Relaxed structures: InCu2Sb

In InCu2Sb, every In atom was replaced by Ag or Sn. Each began in the structure of InCu2Sb, and the atoms and the lattice relaxed within its symmetry.

InCu2Sb (P-6m2), relaxed in PBEsol (our DFT code):
{"group": "P-6m2", "cell": {"a": 4.111, "c": 4.997}, "sites": [["Cu", "2h", "1/3", "2/3", 0.2479], ["In", "1b", 0, 0, 0.5], ["Sb", "1e", "2/3", "1/3", 0]]}

InCu2Sb (P-6m2), relaxed in r2SCAN (our DFT code):
{"group": "P-6m2", "cell": {"a": 4.138, "c": 5.034}, "sites": [["Cu", "2h", "1/3", "2/3", 0.2478], ["In", "1b", 0, 0, 0.5], ["Sb", "1e", "2/3", "1/3", 0]]}

InCu2Sb (P-6m2), relaxed in vdW-DF-cx (SIESTA):
{"group": "P-6m2", "cell": {"a": 4.18, "c": 5.022}, "sites": [["Cu", "2h", "1/3", "2/3", 0.2493], ["In", "1b", 0, 0, 0.5], ["Sb", "1e", "2/3", "1/3", 0]]}

AgCu2Sb (P-6m2), unstable to distortion according to a learned potential, relaxed in PBE (Quantum ESPRESSO):
{"group": "P-6m2", "cell": {"a": 4.136, "c": 4.962}, "sites": [["Ag", "1b", 0, 0, 0.5], ["Cu", "2h", "1/3", "2/3", 0.2498], ["Sb", "1e", "2/3", "1/3", 0]]}

AgCu2Sb (P-6m2), unstable to distortion according to a learned potential, relaxed in r2SCAN (our DFT code):
{"group": "P-6m2", "cell": {"a": 4.101, "c": 4.896}, "sites": [["Ag", "1b", 0, 0, 0.5], ["Cu", "2h", "1/3", "2/3", 0.2491], ["Sb", "1e", "2/3", "1/3", 0]]}

AgCu2Sb (P-6m2), unstable to distortion according to a learned potential, relaxed in vdW-DF-cx (SIESTA):
{"group": "P-6m2", "cell": {"a": 4.127, "c": 4.865}, "sites": [["Ag", "1b", 0, 0, 0.5], ["Cu", "2h", "1/3", "2/3", 0.252], ["Sb", "1e", "2/3", "1/3", 0]]}

SnCu2Sb (P-6m2), relaxed in PBE (Quantum ESPRESSO):
{"group": "P-6m2", "cell": {"a": 4.223, "c": 5.102}, "sites": [["Cu", "2h", "1/3", "2/3", 0.249], ["Sb", "1e", "2/3", "1/3", 0], ["Sn", "1b", 0, 0, 0.5]]}

SnCu2Sb (P-6m2), relaxed in vdW-DF-cx (SIESTA):
{"group": "P-6m2", "cell": {"a": 4.21, "c": 5.035}, "sites": [["Cu", "2h", "1/3", "2/3", 0.2497], ["Sb", "1e", "2/3", "1/3", 0], ["Sn", "1b", 0, 0, 0.5]]}

AgCu2Sb (P-6m2), held on the lattice of InCu2Sb, relaxed in PBEsol (our DFT code):
{"group": "P-6m2", "cell": {"a": 4.111, "c": 4.997}, "sites": [["Ag", "1b", 0, 0, 0.5], ["Cu", "2h", "1/3", "2/3", 0.2501], ["Sb", "1e", "2/3", "1/3", 0]]}

AgCu2Sb (P-6m2), held on the lattice of InCu2Sb, relaxed in PBE (Quantum ESPRESSO):
{"group": "P-6m2", "cell": {"a": 4.19, "c": 5.09}, "sites": [["Ag", "1b", 0, 0, 0.5], ["Cu", "2h", "1/3", "2/3", 0.2491], ["Sb", "1e", "2/3", "1/3", 0]]}

AgCu2Sb (P-6m2), held on the lattice of InCu2Sb, relaxed in r2SCAN (our DFT code):
{"group": "P-6m2", "cell": {"a": 4.138, "c": 5.034}, "sites": [["Ag", "1b", 0, 0, 0.5], ["Cu", "2h", "1/3", "2/3", 0.2482], ["Sb", "1e", "2/3", "1/3", 0]]}

AgCu2Sb (P-6m2), held on the lattice of InCu2Sb, relaxed in vdW-DF-cx (SIESTA):
{"group": "P-6m2", "cell": {"a": 4.18, "c": 5.022}, "sites": [["Ag", "1b", 0, 0, 0.5], ["Cu", "2h", "1/3", "2/3", 0.2523], ["Sb", "1e", "2/3", "1/3", 0]]}
